Crystal record: Mg3La3AlGa2Si3 (C2)

This crystal was modelled from CaLaGaSi (Amm2) by replacing 33.3% of the Ga by Al in an ordered pattern, then replacing Ca by Mg.

Our DFT code relaxed the cell in r2SCAN, with our DFT code's soft PAW datasets, plane waves to 500 eV, Gaussian smearing of 0.1 eV. A copy was also relaxed with the hybrid HSE06 (our DFT code), PBEsol (our DFT code) and the machine-learned potential PET-OMat-S.

Computing times, on virtual CPUs of a shared AMD EPYC server
Method | k-points | One run
r2SCAN (our DFT code) | 5×5×5 | 2 min on 1 CPU
PBEsol (our DFT code) | 5×5×5 | 99 s on 1 CPU
mBEEF (VASP) | 5×5×5 | not given
r2SCAN+SOC (our DFT code) | 5×5×5 | 82 s on 4 CPUs
HSEsol (our DFT code) | 5×5×5 | 77 s on 6 CPUs
HSE06 (our DFT code) | 5×5×5 | 78 s on 6 CPUs
PET-OMat-S | n/a | under 1 s on 1 CPU
One run is the wall time to compute the 12-atom cell from scratch, at fixed geometry with those k-points, plus any analysis of its bands, orbitals and charges, which differs between methods.

HSE06 tends to make a metal's bands too wide and its moments too large, so a GGA is often nearer to measurement. The density of states is a broadened average over interpolated bands, and can be 20% or more from the value at the Fermi level itself.

data_Mg3La3AlGa2Si3
_symmetry_space_group_name_H-M 'C2'
_symmetry_Int_Tables_number 5
_cell_length_a 9.072
_cell_length_b 11.118
_cell_length_c 5.84
_cell_angle_alpha 90
_cell_angle_beta 105.3
_cell_angle_gamma 90
loop_
_atom_site_label
_atom_site_fract_x
_atom_site_fract_y
_atom_site_fract_z
Si1 0.1661 0.4649 0.3319
Si2 0 0.9658 0
Mg1 0.1645 0.1577 0.3339
Mg2 0 0.6578 0
Al1 0 0.6048 0.5
Ga1 0.3327 0.6071 0.165
La1 0 0.8858 0.5
La2 0.3318 0.8823 0.1666

Property | r2SCAN | HSE06 | PBEsol | PET-OMat-S
Formation energy (eV/atom) | −0.445 | −0.462 | −0.429 | −0.392
Volume per atom (Å³) | 23.67 | 23.55 | 22.86 | 23.85
Bulk modulus (GPa) | n/a | n/a | n/a | 56
Density of states within 0.4 eV of E_F (states/eV per atom) | 0.36 | 0.30 | 0.39 | n/a
Highest phonon at Γ (cm⁻¹) | 349 | n/a | 352 | 329

It has no band gap in r2SCAN. It has none in HSEsol or HSE06 either.

At 0 K, r2SCAN finds no imaginary vibration at the zone centre.